Magnetic moments of Gd2RuGa3 (P63/mmc)

The starting structure is that of Lu2CoAl3 (P63/mmc), with Lu replaced by Gd, Co replaced by Ru, and Al replaced by Ga.

VASP relaxed the atoms and the lattice in PBE+U, with PBE PAW potentials (Ga_d, Ru_pv, Gd), a 520 eV cutoff, Gaussian smearing of 0.1 eV, U = 6 eV on Gd f and 6×6×3 k-points along the computed cell's own vectors. The spins are collinear and spin–orbit coupling is left out, so no moment has an orbital part. An atom's moment is the part within a sphere round it, so the atoms' moments needn't add up to the cell's. In a test, a search of spin orders like the one below ended with antiparallel spins for three in four known antiferromagnets, and with parallel ones for seven in eight ferromagnets.

Computing times, on virtual CPUs of a shared Intel Xeon server
Method | k-points | Work | Runs | Total CPU time
PBE+U (VASP) | 6×6×3 | 1 cell of 12 atoms, relaxed | 6 | 35 h
A total includes any relaxation, mostly from another method's geometry, and further runs for band edges, spin states, other properties or references, whose cells and meshes can differ.

The PBE+U formation energy is against the pure elements, each relaxed by the same method, and has no fitted corrections. In a test on known compounds, such values lay typically 0.05 eV per atom from measured enthalpies, and over 0.18 in one case of ten. It doesn't show whether the crystal is stable against other compounds.

The crystal is hexagonal (P63/mmc). Its 12-atom cell in POSCAR format:
Gd2RuGa3
1.0
5.5396 0 0
-2.7698 4.7975 0
0 0 8.7584
Ga Ru Gd
6 2 4
Direct
0.8371 0.6741 0.25
0.1629 0.8371 0.75
0.6741 0.8371 0.75
0.3259 0.1629 0.25
0.8371 0.1629 0.25
0.1629 0.3259 0.75
0 0 0
0 0 0.5
0.6667 0.3333 0.9487
0.3333 0.6667 0.4487
0.3333 0.6667 0.0513
0.6667 0.3333 0.5513

Spin moments in μB, in the same order of atoms:
PBE+U: −0.02 −0.02 −0.02 −0.02 −0.02 −0.02 −0.16 −0.16 6.98 6.98 6.98 6.98

Net spin moment of the 12-atom cell: PBE+U gives 29.09 μB
Formation energy: PBE+U gives −0.590 eV/atom
Volume: PBE+U gives 19.40 Å³ per atom

In PBE+U the state given has parallel spins, and no gap or one of under 0.1 eV. Its spins started with sizes of 7 μB on Gd. The crystal was first relaxed from a start with parallel spins, and two other patterns of signs were then tried at that geometry. The first state is the one given. The nearest other had antiparallel spins that cancel, and lay 2 meV per atom of Gd above it. So small a difference leaves the true order open. The relaxation kept the symmetry of the atoms and their starting spins. Any distortions of under 0.02 Å were then averaged out.